Relaxed structures: Cs2Hg2Te3

In Cs2Hg2Te3, every Te atom was replaced by S or Se. Each began in the structure of Cs2Hg2Te3, and the atoms and the lattice relaxed within its symmetry.

Cs2Hg2S3 (C2/m), unstable to distortion according to a learned potential, relaxed in PBEsol (Quantum ESPRESSO):
{"group": "C2/m", "cell": {"a": 14.43, "b": 4.277, "c": 8.745, "beta": 126.33}, "sites": [["Cs", "4i", 0.0506, 0.5, 0.3324], ["Hg", "4i", 0.2022, 0, 0.1029], ["S", "2a", 0, 0, 0], ["S", "4i", 0.1809, 0, 0.7589]]}

Cs2Hg2S3 (C2/m), unstable to distortion according to a learned potential, relaxed in r2SCAN (VASP):
{"group": "C2/m", "cell": {"a": 14.486, "b": 4.32, "c": 8.89, "beta": 125.45}, "sites": [["Cs", "4i", 0.0537, 0.5, 0.3345], ["Hg", "4i", 0.2028, 0, 0.1064], ["S", "2a", 0, 0, 0], ["S", "4i", 0.1833, 0, 0.7589]]}

Cs2Hg2Se3 (C2/m), unstable to distortion according to a learned potential, relaxed in PBEsol (Quantum ESPRESSO):
{"group": "C2/m", "cell": {"a": 14.921, "b": 4.465, "c": 9.068, "beta": 126.52}, "sites": [["Cs", "4i", 0.0504, 0.5, 0.7684], ["Hg", "4i", 0.2012, 0, 0.3091], ["Se", "2a", 0, 0, 0], ["Se", "4i", 0.1775, 0, 0.6007]]}

Cs2Hg2Se3 (C2/m), unstable to distortion according to a learned potential, relaxed in r2SCAN (VASP):
{"group": "C2/m", "cell": {"a": 15.189, "b": 4.511, "c": 9.184, "beta": 126.44}, "sites": [["Cs", "4i", 0.0541, 0.5, 0.3354], ["Hg", "4i", 0.2015, 0, 0.0961], ["Se", "2a", 0, 0, 0], ["Se", "4i", 0.1808, 0, 0.756]]}
